Relaxed structures: MgHfTiO5

Biaxial strain was applied to MgHfTiO5 in the (001) plane. Positive strain is tensile. Indices refer to the conventional cell of the ordered crystal (Cmc21). The atoms and the rest of the lattice relaxed, so that the only stress is the imposed one.

MgHfTiO5 (Cmc21), +0.8% biaxial strain in the (001) plane, relaxed in r2SCAN (VASP):
{"group": "Cmc2_1", "cell": {"a": 3.893, "b": 10.076, "c": 10.086}, "sites": [["Hf", "4a", 0, 0.1344, 0.5681], ["Mg", "4a", 0, 0.1923, 0.2532], ["O", "4a", 0, 0.0369, 0.3821], ["O", "4a", 0, 0.0576, 0.1096], ["O", "4a", 0, 0.2246, 0.7551], ["O", "4a", 0, 0.3089, 0.4342], ["O", "4a", 0, 0.3112, 0.0637], ["Ti", "4a", 0, 0.1361, 0.9341]]}

MgHfTiO5 (Cmc21), +0.8% biaxial strain in the (001) plane, relaxed in PBEsol (VASP):
{"group": "Cmc2_1", "cell": {"a": 3.888, "b": 10.066, "c": 10.075}, "sites": [["Hf", "4a", 0, 0.1348, 0.4323], ["Mg", "4a", 0, 0.1933, 0.7467], ["O", "4a", 0, 0.0368, 0.6179], ["O", "4a", 0, 0.0574, 0.8904], ["O", "4a", 0, 0.2235, 0.2449], ["O", "4a", 0, 0.3094, 0.5654], ["O", "4a", 0, 0.3106, 0.9369], ["Ti", "4a", 0, 0.1356, 0.0655]]}

MgHfTiO5 (Cmc21), +1.6% biaxial strain in the (001) plane, relaxed in r2SCAN (VASP):
{"group": "Cmc2_1", "cell": {"a": 3.924, "b": 10.155, "c": 10.035}, "sites": [["Hf", "4a", 0, 0.1344, 0.5677], ["Mg", "4a", 0, 0.1928, 0.2529], ["O", "4a", 0, 0.0362, 0.3816], ["O", "4a", 0, 0.0572, 0.1097], ["O", "4a", 0, 0.2245, 0.7551], ["O", "4a", 0, 0.3082, 0.4347], ["O", "4a", 0, 0.3117, 0.064], ["Ti", "4a", 0, 0.1358, 0.9344]]}

MgHfTiO5 (Cmc21), +1.6% biaxial strain in the (001) plane, relaxed in PBEsol (VASP):
{"group": "Cmc2_1", "cell": {"a": 3.919, "b": 10.146, "c": 10.022}, "sites": [["Hf", "4a", 0, 0.1349, 0.4327], ["Mg", "4a", 0, 0.1938, 0.7471], ["O", "4a", 0, 0.0361, 0.6185], ["O", "4a", 0, 0.057, 0.8903], ["O", "4a", 0, 0.2234, 0.2448], ["O", "4a", 0, 0.3088, 0.5649], ["O", "4a", 0, 0.3112, 0.9366], ["Ti", "4a", 0, 0.1352, 0.0651]]}

MgHfTiO5 (Cmc21), +2.4% biaxial strain in the (001) plane, relaxed in r2SCAN (VASP):
{"group": "Cmc2_1", "cell": {"a": 3.954, "b": 10.235, "c": 9.988}, "sites": [["Hf", "4a", 0, 0.1345, 0.5673], ["Mg", "4a", 0, 0.1934, 0.2526], ["O", "4a", 0, 0.0356, 0.3811], ["O", "4a", 0, 0.0569, 0.1097], ["O", "4a", 0, 0.2241, 0.7552], ["O", "4a", 0, 0.3075, 0.4351], ["O", "4a", 0, 0.3122, 0.0642], ["Ti", "4a", 0, 0.1354, 0.9347]]}

MgHfTiO5 (Cmc21), +2.4% biaxial strain in the (001) plane, relaxed in PBEsol (VASP):
{"group": "Cmc2_1", "cell": {"a": 3.949, "b": 10.226, "c": 9.974}, "sites": [["Hf", "4a", 0, 0.1349, 0.5669], ["Mg", "4a", 0, 0.1943, 0.2526], ["O", "4a", 0, 0.0354, 0.381], ["O", "4a", 0, 0.0567, 0.1098], ["O", "4a", 0, 0.2231, 0.7552], ["O", "4a", 0, 0.308, 0.4356], ["O", "4a", 0, 0.3119, 0.0637], ["Ti", "4a", 0, 0.1349, 0.9351]]}

MgHfTiO5 (Cmc21), +2.4% biaxial strain in the (001) plane, other dimensions held, relaxed in r2SCAN (VASP):
{"group": "Cmc2_1", "cell": {"a": 3.954, "b": 10.235, "c": 10.141}, "sites": [["Hf", "4a", 0, 0.1348, 0.5676], ["Mg", "4a", 0, 0.1924, 0.2527], ["O", "4a", 0, 0.0358, 0.3827], ["O", "4a", 0, 0.057, 0.1086], ["O", "4a", 0, 0.2222, 0.7549], ["O", "4a", 0, 0.3069, 0.435], ["O", "4a", 0, 0.3118, 0.0639], ["Ti", "4a", 0, 0.1354, 0.9346]]}

MgHfTiO5 (Cmc21), +2.4% biaxial strain in the (001) plane, other dimensions held, relaxed in PBEsol (VASP):
{"group": "Cmc2_1", "cell": {"a": 3.949, "b": 10.226, "c": 10.131}, "sites": [["Hf", "4a", 0, 0.1352, 0.5672], ["Mg", "4a", 0, 0.1933, 0.2527], ["O", "4a", 0, 0.0356, 0.3827], ["O", "4a", 0, 0.0569, 0.1086], ["O", "4a", 0, 0.2211, 0.7549], ["O", "4a", 0, 0.3074, 0.4354], ["O", "4a", 0, 0.3114, 0.0634], ["Ti", "4a", 0, 0.1349, 0.9351]]}
